Relaxed structures: GdSb

The outermost plane of Gd on both faces of a (001) film of GdSb was replaced by Y, La or Lu. The film has 6 atoms in its cell. They relaxed, at the in-plane lattice that an earlier step gave it.

A (001) film of GdSb, about 9 Å thick, spin-polarized, relaxed in LDA (VASP):
6
Lattice="4.327 0 0 0 4.327 0 0 0 19.1192" pbc="T T F"
Sb 0 0 6.43
Gd 2.164 2.164 6.58
Gd 0 0 9.56
Sb 2.164 2.164 9.56
Gd 2.164 2.164 12.54
Sb 0 0 12.689

A (001) film of GdSb, about 9 Å thick, with Y for the outermost Gd, spin-polarized, relaxed in LDA (VASP):
6
Lattice="4.327 0 0 0 4.327 0 0 0 19.2604" pbc="T T F"
Sb 0 0 6.501
Y 2.164 2.164 6.682
Gd 0 0 9.63
Sb 2.164 2.164 9.63
Y 2.164 2.164 12.578
Sb 0 0 12.759

A (001) film of GdSb, about 9 Å thick, with La for the outermost Gd, spin-polarized, relaxed in LDA (VASP):
6
Lattice="4.327 0 0 0 4.327 0 0 0 19.2604" pbc="T T F"
Sb 0 0 6.503
La 2.164 2.164 6.531
Gd 0 0 9.63
Sb 2.164 2.164 9.63
La 2.164 2.164 12.73
Sb 0 0 12.757

A (001) film of GdSb, about 9 Å thick, with Lu for the outermost Gd, spin-polarized, relaxed in LDA (VASP):
6
Lattice="4.327 0 0 0 4.327 0 0 0 19.2604" pbc="T T F"
Sb 0 0 6.518
Lu 2.164 2.164 6.739
Gd 0 0 9.63
Sb 2.164 2.164 9.63
Lu 2.164 2.164 12.522
Sb 0 0 12.743
